Tetragonal CeAg2In from first principles

CeAg2In was modelled from CeAg2In (Fm-3m) by rearranging the In and Ce atoms into a pattern of space group P42/mmc.

GPAW relaxed the cell in PBEsol, with GPAW's PBE PAW data sets, plane waves to 550 eV, Gaussian smearing of 0.1 eV. That geometry also served for PBEsol+SOC (VASP). A copy was also relaxed with the machine-learned potential PET-OMat-S.

Computing times, on virtual CPUs of a shared Intel Xeon server
Method | k-points | One run
PBEsol (GPAW) | 5×5×5 | 9.9 min on 8 CPUs
PBEsol+SOC (VASP) | 5×5×5 | not given
r2SCAN (GPAW) | 5×5×5 | 59 min on 8 CPUs
PET-OMat-S | n/a | under 1 s on 1 CPU
One run is the wall time to compute the 16-atom cell from scratch, at fixed geometry with those k-points, plus any analysis of its bands, orbitals and charges, which differs between methods.

A machine-learned potential finds that this structure, once disturbed, distorts and gains at least 23 meV per atom. The spins were started parallel, and another order may lie lower.

The crystal is tetragonal (P42/mmc). Its primitive cell in extended XYZ format, in Å:
16
Lattice="0 0 7.0788 0 -7.0788 0 7.0201 0 0" pbc="T T T"
Ag 1.755 -5.454 1.914
Ag 5.265 -1.625 1.914
Ag 5.265 -5.454 5.164
Ag 1.755 -1.625 5.164
Ag 5.265 -1.625 5.164
Ag 1.755 -5.454 5.164
Ag 1.755 -1.625 1.914
Ag 5.265 -5.454 1.914
In 3.51 -3.539 3.539
In 0 0 3.539
In 0 0 0
In 3.51 0 3.539
Ce 0 -3.539 0
Ce 3.51 0 0
Ce 3.51 -3.539 0
Ce 0 -3.539 3.539

Property | Method and value
Formation energy (eV/atom) | PBEsol gives −0.034, PET-OMat-S gives −0.079
Spin moment per atom (μB) | PBEsol gives 0.27, PBEsol+SOC gives 0.26
Volume per atom (Å³) | PBEsol gives 21.99, PET-OMat-S gives 23.76
Bulk modulus (GPa) | PET-OMat-S gives 55

It has no band gap in PBEsol. OFR2 in the program VASP has no result, as it failed a test of convergence.

At 0 K, PET-OMat-S finds it unstable, with imaginary vibration at the zone centre (down to 30i cm⁻¹). In PBEsol another ordering, of space group Fm-3m, lies 230 meV/atom lower.